Relaxed structures: CdHgSTe

Films of CdHgSTe with (11-20) faces were cut to different thicknesses. Each has the bulk's composition, and bare surfaces. Indices refer to the conventional cell of the ordered crystal (R3m). The in-plane lattice was held at the bulk's, and all atoms relaxed.

The (11-20) surface of CdHgSTe (R3m), 4.5 Å film, relaxed in PBE:
8
Lattice="7.7266 0 0 -2.5777 7.2874 0 0 0 15.2314" pbc="T T F"
Te 6.277 0.996 6.085
S 1.061 4.717 6.539
Hg 1.406 7.174 7.228
Cd -1.022 3.509 7.269
Hg 2.695 3.53 8.004
Cd -2.311 7.153 7.962
S 2.35 1.073 8.693
Te 4.988 4.64 9.146

The (11-20) surface of CdHgSTe (R3m), 6.7 Å film, relaxed in PBE:
12
Lattice="7.7266 0 0 -2.5777 7.2874 0 0 0 17.4628" pbc="T T F"
Te 6.466 0.866 6.19
S 1.2 4.628 6.524
Cd -1.015 3.546 6.882
Hg 1.45 7.112 7.033
Cd -0.045 0.229 8.731
S 2.434 1.015 8.731
Hg 2.21 3.701 8.731
Te 4.941 4.655 8.731
Hg 1.45 7.112 10.43
Cd -1.015 3.546 10.581
S 1.2 4.628 10.939
Te 6.466 0.866 11.273

The (11-20) surface of CdHgSTe (R3m), 8.9 Å film, relaxed in PBE:
16
Lattice="7.7266 0 0 -2.5777 7.2874 0 0 0 19.6942" pbc="T T F"
Te 6.366 0.907 6.046
S 1.178 4.711 6.531
Cd -0.958 3.496 7.028
Hg 1.461 7.204 7.222
Hg 2.481 3.462 8.248
Cd 0.044 0.127 8.374
S 2.421 0.985 8.829
Te 5.028 4.614 8.889
Te 6.317 0.971 10.805
S 1.132 4.629 10.865
Cd -1.245 3.77 11.321
Hg 1.193 7.105 11.446
Hg 2.75 3.56 12.473
Cd -2.247 7.14 12.666
S 2.467 1.068 13.164
Te 5.077 4.55 13.648
